Relaxed structures: Zr3O

One point defect at a time was put into Zr3O: O vacancy; O interstitial; C interstitial. The perfect cell has 24 atoms. Its lattice was held, and the atoms relaxed.

Zr3O (P6322), relaxed in PBE (VASP):
{"group": "P6_322", "cell": {"a": 5.652, "c": 5.218}, "sites": [["O", "2d", "1/3", "2/3", 0.75], ["Zr", "6g", 0, 0.3394, 0.5]]}

A neutral O vacancy in Zr3O (P6322), 24-atom cell, relaxed in PBE (VASP):
{"group": "R32", "cell": {"a": 9.79, "c": 15.655}, "sites": [["O", "6c", 0, 0, 0.3338], ["O", "9e", 0, 0.6679, 0.5], ["Zr", "18f", 0.1042, 0.8842, 0.2511], ["Zr", "18f", 0.1079, 0.8874, 0.583], ["Zr", "18f", 0.1105, 0.5552, 0.5837]]}

A neutral O interstitial in Zr3O (P6322), 24-atom cell, relaxed in PBE (VASP):
{"group": "R32", "cell": {"a": 9.79, "c": 15.655}, "sites": [["O", "3a", 0, 0, 0], ["O", "9d", 0, 0.6678, 0], ["O", "9e", 0, 0.3349, 0.5], ["Zr", "18f", 0.1071, 0.555, 0.916], ["Zr", "18f", 0.1079, 0.5535, 0.2497], ["Zr", "18f", 0.11, 0.5538, 0.5831]]}

A neutral C interstitial in Zr3O (P6322), 24-atom cell, relaxed in PBE (VASP):
{"group": "R32", "cell": {"a": 9.79, "c": 15.655}, "sites": [["C", "3a", 0, 0, 0], ["O", "9d", 0, 0.6658, 0], ["O", "9e", 0, 0.335, 0.5], ["Zr", "18f", 0.1053, 0.5513, 0.9171], ["Zr", "18f", 0.1076, 0.5548, 0.2487], ["Zr", "18f", 0.1096, 0.8888, 0.9172]]}
